Relaxed structures: YMnSi

Films of YMnSi with (100) faces were cut to different thicknesses. Each has the bulk's composition, and bare surfaces. Indices refer to the conventional cell of the ordered crystal (P4/nmm). The in-plane lattice was held at the bulk's, and all atoms relaxed.

The (100) surface of YMnSi (P4/nmm), 7.7 Å film, spin-polarized, relaxed in PBEsol (GPAW):
12
Lattice="3.8806 0 0 0 7.0669 0 0 0 18.812" pbc="T T F"
Si 1.94 1.165 6.544
Y 1.94 5.083 6.461
Mn 0 7.046 6.938
Y 0 2.466 8.243
Si 0 5.402 8.589
Mn 1.94 6.968 8.671
Mn 0 0.099 10.141
Si 1.94 1.665 10.223
Y 1.94 4.601 10.569
Mn 1.94 0.021 11.874
Si 0 5.902 12.268
Y 0 1.984 12.351

The (100) surface of YMnSi (P4/nmm), 9.7 Å film, spin-polarized, relaxed in PBEsol (GPAW):
15
Lattice="3.8806 0 0 0 7.0669 0 0 0 20.7494" pbc="T T F"
Si 1.94 1.281 6.526
Y 1.94 5.005 6.478
Mn 0 0.053 6.826
Y 0 2.388 8.375
Si 0 5.521 8.54
Mn 1.94 6.983 8.597
Mn 0 0.008 10.375
Si 1.94 1.508 10.375
Y 1.94 4.564 10.375
Si 0 5.521 12.209
Mn 1.94 6.983 12.152
Y 0 2.388 12.375
Mn 0 0.053 13.923
Si 1.94 1.281 14.223
Y 1.94 5.005 14.271
